Trigonal PbSc2NbO6 from first principles

This crystal was built from SrSc2HfO6 (R32; itself made from LaAlO3 by substitution) by replacing Hf by Nb, then replacing Sr by Pb.

PBEsol: plane-wave DFT, gave the structure
SevenNet-l3i5: machine-learned potential, relaxed for itself

Computing times, on virtual CPUs of a shared Intel Xeon (Granite Rapids) server
Method | k-points | One run
PBEsol | 7×7×7 | 29 s on 1 CPU
r2SCAN | 7×7×7 | 48 s on 1 CPU
SevenNet-l3i5 | n/a | 1 s on 1 CPU
One run is the wall time to compute the 10-atom cell from scratch, at fixed geometry with those k-points, plus any analysis of its bands, orbitals and charges, which differs between methods.

A machine-learned potential finds that this structure, once disturbed, distorts and gains at least 136 meV per atom. The density of states is a broadened average over interpolated bands, and can be 20% or more from the value at the Fermi level itself.

data_PbSc2NbO6
_symmetry_space_group_name_H-M 'R32'
_symmetry_Int_Tables_number 155
_cell_length_a 5.653
_cell_length_b 5.653
_cell_length_c 13.727
_cell_angle_alpha 90
_cell_angle_beta 90
_cell_angle_gamma 120
loop_
_atom_site_label
_atom_site_fract_x
_atom_site_fract_y
_atom_site_fract_z
O1 0 0.34 0
O2 0 0.5775 0.5
Sc1 0 0 0.2448
Pb1 0 0 0.5
Nb1 0 0 0

Method | Formation energy (eV/atom) | Volume per atom (Å³) | Density of states at E_F (states/eV per atom)
PBEsol | −2.531 | 12.66 | 0.59
SevenNet-l3i5 | −2.509 | 13.34 | n/a

It has no band gap in PBEsol, and the states at the Fermi level are mainly Nb d.

At 0 K, SevenNet-l3i5 finds it unstable, with imaginary vibration at the zone centre (down to 223i cm⁻¹).